Monoclinic GaB2N2Sb from first principles

GaB2N2Sb was modelled from AlB2N2P (Cm; itself made from BN by substitution) by replacing P by Sb, then replacing Al by Ga.

How was it computed?
We optimised the atoms and lattice with plane-wave rVV10 in the DFT code, keeping the symmetry. We then ran r2SCAN on the result.

Computing times, on virtual CPUs of a shared Intel Xeon (Granite Rapids) server
Method | k-points | One run
rVV10 | 9×9×8 | 3.4 min on 1 CPU
r2SCAN | 9×9×8 | 3.1 min on 1 CPU
One run is the wall time to compute the 6-atom cell from scratch, at fixed geometry with those k-points, plus any analysis of its bands, orbitals and charges, which differs between methods.

The cell's proportions changed by 28% as it relaxed. A machine-learned potential finds that this structure, once disturbed, distorts and gains at least 168 meV per atom. The density of states is a broadened average over interpolated bands, and can be 20% or more from the value at the Fermi level itself. The geometry comes from the rVV10 functional, which tends to make lattice constants too large, by up to about 3%.

Where are the atoms?
The crystal is monoclinic (Cm). Its primitive cell in POSCAR format:
GaB2N2Sb
1.0
3.3963 -3.8001 0.4178
3.3963 3.8001 0.4178
-2.641 0 4.1898
B N Ga Sb
2 2 1 1
Direct
0.4309 0.4309 0.7352
0.5299 0.5299 0.3152
0.5886 0.5886 0.6158
0.4785 0.4785 0.0346
0.9051 0.9051 0.854
0.0668 0.0668 0.4452

What does the calculation predict?
Method | Formation energy (eV/atom) | Volume per atom (Å³) | Density of states at E_F (states/eV per atom)
rVV10 | −0.189 | 19.42 | 0.29
r2SCAN | n/a | n/a | 0.21

It has no band gap in rVV10.